Crystal record: MgY2NiAu (Cmmm)

MgY2NiAu was derived from MgY2NiAg (Cmmm; itself made from MgGd2Ni2 by substitution) by replacing Ag by Cu, then replacing Cu by Au.

How was it computed?
Structure relaxed by PBEsol in the program GPAW. Also run on that structure: LAK (VASP). Relaxed separately: the machine-learned potential PET-OMat-S.

Computing times, on virtual CPUs of a shared server
Method | k-points | One run
PBEsol (GPAW) | 4×4×9 | 3.1 min on 8 CPUs
LAK (VASP) | 4×4×9 | not given
PET-OMat-S | n/a | under 1 s on 1 CPU
One run is the wall time to compute the 10-atom cell from scratch, at fixed geometry with those k-points, plus any analysis of its bands, orbitals and charges, which differs between methods.

The density of states is a broadened average over interpolated bands, and can be 20% or more from the value at the Fermi level itself. The properties listed below are for a state with no moment on Ni.

Where are the atoms?
The crystal is orthorhombic, Cmmm (No. 65), with a = 10.556 Å, b = 11.119 Å, c = 3.613 Å. Its sites are Mg 4e (1/4, 1/4, 0); Ni 4g (0.1211, 0, 0); Y 4h (0.3168, 0, 1/2), 4j (0, 0.1555, 1/2); Au 4i (0, 0.3670, 0).

What does the calculation predict?
Property | PBEsol | PET-OMat-S | LAK
Formation energy (eV/atom) | −0.581 | −0.591 | n/a
Volume per atom (Å³) | 21.20 | 22.09 | n/a
Bulk modulus (GPa) | n/a | 69 | n/a
Density of states at E_F (states/eV per atom) | 0.74 | n/a | 0.67

It has no band gap in PBEsol.

What is known of its stability?
At 0 K, PET-OMat-S finds no imaginary vibration in a supercell of 20 atoms.